Relaxed structures: WCr2

In WCr2, one Cr atom in 16 was replaced by Ti or Ni. All runs used one cell of 24 atoms, in which the atoms and the lattice relaxed.

Ti substituting for Cr in WCr2 (Fd-3m), 1 in 16, relaxed in r2SCAN:
{"group": "R-3m", "cell": {"a": 9.587, "c": 11.827}, "sites": [["Cr", "9d", 0, 0.5, 0.5], ["Cr", "18f", 0, 0.2516, 0], ["Cr", "18h", 0.0845, 0.169, 0.6724], ["Ti", "3b", 0, 0, 0.5], ["W", "6c", 0, 0, 0.1197], ["W", "18h", 0.0009, 0.5005, 0.8754]]}

Ti substituting for Cr in WCr2 (Fd-3m), 1 in 16, relaxed in PBEsol:
{"group": "R-3m", "cell": {"a": 9.551, "c": 11.748}, "sites": [["Cr", "9d", 0, 0.5, 0.5], ["Cr", "18f", 0, 0.2511, 0], ["Cr", "18h", 0.0844, 0.1689, 0.6718], ["Ti", "3b", 0, 0, 0.5], ["W", "6c", 0, 0, 0.1208], ["W", "18h", 0.0012, 0.5006, 0.8754]]}

Ni substituting for Cr in WCr2 (Fd-3m), 1 in 16, relaxed in r2SCAN:
{"group": "R-3m", "cell": {"a": 9.498, "c": 11.821}, "sites": [["Cr", "9d", 0, 0.5, 0.5], ["Cr", "18f", 0, 0.2506, 0], ["Cr", "18h", 0.0834, 0.1668, 0.67], ["Ni", "3b", 0, 0, 0.5], ["W", "6c", 0, 0, 0.1238], ["W", "18h", 0.0058, 0.5029, 0.1248]]}

Ni substituting for Cr in WCr2 (Fd-3m), 1 in 16, relaxed in PBEsol:
{"group": "R-3m", "cell": {"a": 9.458, "c": 11.765}, "sites": [["Cr", "9d", 0, 0.5, 0.5], ["Cr", "18f", 0, 0.2504, 0], ["Cr", "18h", 0.0836, 0.1671, 0.6696], ["Ni", "3b", 0, 0, 0.5], ["W", "6c", 0, 0, 0.124], ["W", "18h", 0.0049, 0.5025, 0.1248]]}
